Relaxed structures: Sr2NiCu

In Sr2NiCu, every Ni atom was replaced by Co, Pd, Ir or Pt. Each began in the structure of Sr2NiCu, and the atoms and the lattice relaxed within its symmetry.

Sr2NiCu (R3m), relaxed in PBEsol (our DFT code):
{"group": "R3m", "cell": {"a": 4.154, "c": 23.092}, "sites": [["Cu", "3a", 0, 0, 0.2482], ["Ni", "3a", 0, 0, 0.5818], ["Sr", "3a", 0, 0, 0.8306], ["Sr", "3a", 0, 0, 0.9993]]}

Sr2NiCu (R3m), relaxed in LDA (VASP):
{"group": "R3m", "cell": {"a": 4.1, "c": 22.643}, "sites": [["Cu", "3a", 0, 0, 0.2481], ["Ni", "3a", 0, 0, 0.5819], ["Sr", "3a", 0, 0, 0.8302], ["Sr", "3a", 0, 0, 0.9997]]}

Sr2NiCu (R3m), relaxed in SCAN+rVV10 (VASP):
{"group": "R3m", "cell": {"a": 4.161, "c": 23.418}, "sites": [["Cu", "3a", 0, 0, 0.2476], ["Ni", "3a", 0, 0, 0.582], ["Sr", "3a", 0, 0, 0.831], ["Sr", "3a", 0, 0, 0.9993]]}

Sr2NiCu (R3m), relaxed in HSE06 (our DFT code):
{"group": "R3m", "cell": {"a": 4.258, "c": 23.349}, "sites": [["Cu", "3a", 0, 0, 0.7518], ["Ni", "3a", 0, 0, 0.4181], ["Sr", "3a", 0, 0, 0.001], ["Sr", "3a", 0, 0, 0.1692]]}

Sr2NiCu (R3m), relaxed in optB88-vdW (SIESTA):
{"group": "R3m", "cell": {"a": 4.172, "c": 22.876}, "sites": [["Cu", "3a", 0, 0, 0.7518], ["Ni", "3a", 0, 0, 0.4182], ["Sr", "3a", 0, 0, 0.1721], ["Sr", "3a", 0, 0, 0.998]]}

Sr2CoCu (R3m), spin-polarized, relaxed in LDA (VASP):
{"group": "R3m", "cell": {"a": 4.032, "c": 22.898}, "sites": [["Co", "3a", 0, 0, 0.4182], ["Cu", "3a", 0, 0, 0.7518], ["Sr", "3a", 0, 0, 0], ["Sr", "3a", 0, 0, 0.17]]}

Sr2CoCu (R3m), spin-polarized, relaxed in HSE06 (our DFT code) (doubtful):
{"group": "R3m", "cell": {"a": 4.358, "c": 23.826}, "sites": [["Co", "3a", 0, 0, 0.4183], ["Cu", "3a", 0, 0, 0.7518], ["Sr", "3a", 0, 0, 0.1724], ["Sr", "3a", 0, 0, 0.9976]]}

Sr2CoCu (R3m), spin-polarized, relaxed in optB88-vdW (SIESTA):
{"group": "R3m", "cell": {"a": 4.113, "c": 23.089}, "sites": [["Co", "3a", 0, 0, 0.5817], ["Cu", "3a", 0, 0, 0.2483], ["Sr", "3a", 0, 0, 0.0021], ["Sr", "3a", 0, 0, 0.8278]]}

Sr2PdCu (R3m), relaxed in LDA (VASP):
{"group": "R3m", "cell": {"a": 4.29, "c": 22.396}, "sites": [["Cu", "3a", 0, 0, 0.248], ["Pd", "3a", 0, 0, 0.582], ["Sr", "3a", 0, 0, 0.8304], ["Sr", "3a", 0, 0, 0.9995]]}

Sr2PdCu (R3m), relaxed in SCAN+rVV10 (VASP):
{"group": "R3m", "cell": {"a": 4.341, "c": 23.13}, "sites": [["Cu", "3a", 0, 0, 0.2485], ["Pd", "3a", 0, 0, 0.5817], ["Sr", "3a", 0, 0, 0.8309], ["Sr", "3a", 0, 0, 0.9989]]}

Sr2PdCu (R3m), relaxed in HSE06 (our DFT code):
{"group": "R3m", "cell": {"a": 4.425, "c": 23.294}, "sites": [["Cu", "3a", 0, 0, 0.7519], ["Pd", "3a", 0, 0, 0.4181], ["Sr", "3a", 0, 0, 0.0007], ["Sr", "3a", 0, 0, 0.1694]]}

Sr2PdCu (R3m), relaxed in optB88-vdW (SIESTA):
{"group": "R3m", "cell": {"a": 4.375, "c": 22.562}, "sites": [["Cu", "3a", 0, 0, 0.7521], ["Pd", "3a", 0, 0, 0.4179], ["Sr", "3a", 0, 0, 0.1718], ["Sr", "3a", 0, 0, 0.9983]]}

Sr2IrCu (R3m), relaxed in PBEsol (our DFT code):
{"group": "R3m", "cell": {"a": 4.245, "c": 23.06}, "sites": [["Cu", "3a", 0, 0, 0.2482], ["Ir", "3a", 0, 0, 0.5817], ["Sr", "3a", 0, 0, 0.832], ["Sr", "3a", 0, 0, 0.9979]]}

Sr2IrCu (R3m), relaxed in LDA (VASP):
{"group": "R3m", "cell": {"a": 4.213, "c": 22.564}, "sites": [["Cu", "3a", 0, 0, 0.2482], ["Ir", "3a", 0, 0, 0.5818], ["Sr", "3a", 0, 0, 0.8313], ["Sr", "3a", 0, 0, 0.9987]]}

Sr2IrCu (R3m), relaxed in SCAN+rVV10 (VASP):
{"group": "R3m", "cell": {"a": 4.226, "c": 23.347}, "sites": [["Cu", "3a", 0, 0, 0.2482], ["Ir", "3a", 0, 0, 0.5817], ["Sr", "3a", 0, 0, 0.832], ["Sr", "3a", 0, 0, 0.9979]]}

Sr2IrCu (R3m), relaxed in HSE06 (our DFT code):
{"group": "R3m", "cell": {"a": 4.324, "c": 23.371}, "sites": [["Cu", "3a", 0, 0, 0.2482], ["Ir", "3a", 0, 0, 0.5817], ["Sr", "3a", 0, 0, 0.8337], ["Sr", "3a", 0, 0, 0.9962]]}

Sr2IrCu (R3m), relaxed in optB88-vdW (SIESTA):
{"group": "R3m", "cell": {"a": 4.284, "c": 22.687}, "sites": [["Cu", "3a", 0, 0, 0.7518], ["Ir", "3a", 0, 0, 0.4182], ["Sr", "3a", 0, 0, 0.1709], ["Sr", "3a", 0, 0, 0.9992]]}

Sr2PtCu (R3m), relaxed in LDA (VASP):
{"group": "R3m", "cell": {"a": 4.294, "c": 22.384}, "sites": [["Cu", "3a", 0, 0, 0.7519], ["Pt", "3a", 0, 0, 0.4181], ["Sr", "3a", 0, 0, 0.0013], ["Sr", "3a", 0, 0, 0.1688]]}

Sr2PtCu (R3m), relaxed in r2SCAN (our DFT code):
{"group": "R3m", "cell": {"a": 4.363, "c": 23.398}, "sites": [["Cu", "3a", 0, 0, 0.2481], ["Pt", "3a", 0, 0, 0.5818], ["Sr", "3a", 0, 0, 0.8324], ["Sr", "3a", 0, 0, 0.9976]]}

Sr2PtCu (R3m), relaxed in SCAN+rVV10 (VASP):
{"group": "R3m", "cell": {"a": 4.314, "c": 23.142}, "sites": [["Cu", "3a", 0, 0, 0.7514], ["Pt", "3a", 0, 0, 0.4184], ["Sr", "3a", 0, 0, 0.0021], ["Sr", "3a", 0, 0, 0.1682]]}

Sr2PtCu (R3m), relaxed in HSE06 (our DFT code):
{"group": "R3m", "cell": {"a": 4.422, "c": 23.195}, "sites": [["Cu", "3a", 0, 0, 0.2482], ["Pt", "3a", 0, 0, 0.5818], ["Sr", "3a", 0, 0, 0.8329], ["Sr", "3a", 0, 0, 0.9971]]}

Sr2PtCu (R3m), relaxed in optB88-vdW (SIESTA):
{"group": "R3m", "cell": {"a": 4.38, "c": 22.464}, "sites": [["Cu", "3a", 0, 0, 0.2481], ["Pt", "3a", 0, 0, 0.582], ["Sr", "3a", 0, 0, 0.0011], ["Sr", "3a", 0, 0, 0.8288]]}

Sr2PtCu (R3m), held on the lattice of Sr2NiCu, relaxed in PBEsol (our DFT code):
{"group": "R3m", "cell": {"a": 4.154, "c": 23.093}, "sites": [["Cu", "3a", 0, 0, 0.248], ["Pt", "3a", 0, 0, 0.5819], ["Sr", "3a", 0, 0, 0.0014], ["Sr", "3a", 0, 0, 0.8285]]}

Sr2PtCu (R3m), held on the lattice of Sr2NiCu, relaxed in LDA (VASP):
{"group": "R3m", "cell": {"a": 4.101, "c": 22.646}, "sites": [["Cu", "3a", 0, 0, 0.752], ["Pt", "3a", 0, 0, 0.4181], ["Sr", "3a", 0, 0, 0.1725], ["Sr", "3a", 0, 0, 0.9975]]}

Sr2PtCu (R3m), held on the lattice of Sr2NiCu, relaxed in r2SCAN (our DFT code):
{"group": "R3m", "cell": {"a": 4.19, "c": 23.627}, "sites": [["Cu", "3a", 0, 0, 0.2481], ["Pt", "3a", 0, 0, 0.5819], ["Sr", "3a", 0, 0, 0.0007], ["Sr", "3a", 0, 0, 0.8292]]}

Sr2PtCu (R3m), held on the lattice of Sr2NiCu, relaxed in SCAN+rVV10 (VASP):
{"group": "R3m", "cell": {"a": 4.161, "c": 23.43}, "sites": [["Cu", "3a", 0, 0, 0.7524], ["Pt", "3a", 0, 0, 0.4179], ["Sr", "3a", 0, 0, 0.1706], ["Sr", "3a", 0, 0, 0.9992]]}

Sr2PtCu (R3m), held on the lattice of Sr2NiCu, relaxed in HSE06 (our DFT code):
{"group": "R3m", "cell": {"a": 4.257, "c": 23.362}, "sites": [["Cu", "3a", 0, 0, 0.2481], ["Pt", "3a", 0, 0, 0.5819], ["Sr", "3a", 0, 0, 0.0003], ["Sr", "3a", 0, 0, 0.8296]]}

Sr2PtCu (R3m), held on the lattice of Sr2NiCu, relaxed in optB88-vdW (SIESTA):
{"group": "R3m", "cell": {"a": 4.172, "c": 22.874}, "sites": [["Cu", "3a", 0, 0, 0.7519], ["Pt", "3a", 0, 0, 0.4182], ["Sr", "3a", 0, 0, 0.1742], ["Sr", "3a", 0, 0, 0.9959]]}
